Relaxed structures: Ba2TiO4

In Ba2TiO4, one Ti atom in 4 was replaced by Rh or Gd. All runs used one cell of 28 atoms, in which the atoms and the lattice relaxed.

Rh substituting for Ti in Ba2TiO4 (P21/c), 1 in 4, spin-polarized, relaxed in PBEsol:
28
Lattice="6.0633 -0.0514 0.0501 -0.0622 7.6432 -0.1557 0.6319 -0.2166 10.4326" pbc="T T T"
O 1.274 3.858 0.672
O 4.078 6.116 0.742
Ba 1.413 6.378 0.665
Ti 1.584 2.095 0.763
O 0.076 1.268 1.357
O 3.019 1.657 1.787
Ba 4.791 3.723 2.034
Ba 4.572 -0.022 3.123
O 0.253 5.743 3.147
O 3.179 5.042 3.624
Ti 1.709 5.886 4.23
Ba 1.785 2.464 4.403
O 5.14 2.509 4.437
O 2.289 -0.044 4.654
Ba 4.745 4.854 5.829
O 1.349 5.112 5.837
Rh 4.912 1.475 6.123
O 3.453 2.613 6.409
O 4.771 7.422 6.652
O 0.554 1.907 6.777
Ba 1.978 7.401 7.207
Ba 1.814 3.63 8.278
O 3.546 5.584 8.528
O 6.539 5.971 8.966
O 2.516 1.223 9.521
Ti 5.001 5.174 9.531
Ba 5.158 0.867 9.589
O 5.302 3.402 9.64

Rh substituting for Ti in Ba2TiO4 (P21/c), 1 in 4, spin-polarized, relaxed in HSE06:
28
Lattice="6.1208 -0.0339 0.0409 -0.0399 7.6948 -0.1767 0.62 -0.2417 10.5884" pbc="T T T"
Ba 1.429 6.39 0.645
O 1.275 3.855 0.666
O 4.121 6.151 0.703
Ti 1.589 2.101 0.764
O 0.087 1.266 1.343
O 3.012 1.696 1.808
Ba 4.833 3.761 2.056
Ba 4.606 -0.008 3.102
O 0.317 5.826 3.163
O 3.219 5.084 3.684
Ti 1.753 5.945 4.269
Ba 1.818 2.48 4.493
O 5.243 2.474 4.48
O 2.321 -0.05 4.737
Ba 4.814 4.926 5.914
O 1.356 5.175 5.864
Rh 4.969 1.505 6.192
O 3.549 2.655 6.518
O 4.827 -0.168 6.946
O 0.533 1.93 6.866
Ba 1.993 7.414 7.314
Ba 1.841 3.616 8.397
O 3.592 5.566 8.644
O 6.573 5.959 9.073
Ba 5.178 0.867 9.701
O 2.523 1.204 9.681
Ti 5.038 5.175 9.656
O 5.322 3.413 9.792

Gd substituting for Ti in Ba2TiO4 (P21/c), 1 in 4, spin-polarized, relaxed in PBEsol:
28
Lattice="6.0968 -0.0585 -0.1663 -0.0713 7.5288 0.0217 0.2629 0.029 10.6536" pbc="T T T"
O 4.257 6.226 0.548
O 1.996 3.864 0.56
Ti 1.705 2.134 0.913
Ba 1.601 6.273 0.868
O 0.035 1.703 1.518
Ba 4.615 3.801 2.039
O 2.89 1.662 2.196
Ba 4.774 -0.012 2.856
O 0.411 5.639 3.185
O 3.091 5.427 3.699
O 5.119 2.708 4.444
Ba 1.632 2.544 4.519
Ti 1.487 6.135 4.588
O 0.495 0.098 5.109
O 3.173 7.209 5.178
Gd 4.784 1.256 5.95
Ba 4.518 4.814 5.89
O 1.222 4.972 5.931
O 3.061 2.34 6.702
O 6.097 1.708 7.55
Ba 1.783 7.519 7.622
O 3.666 5.68 8.305
Ba 1.681 3.684 8.479
O 0.421 6.119 9.269
Ti 4.912 5.397 9.615
Ba 4.999 1.222 9.77
O 2.285 1.242 10.023
O 5.233 3.685 9.962
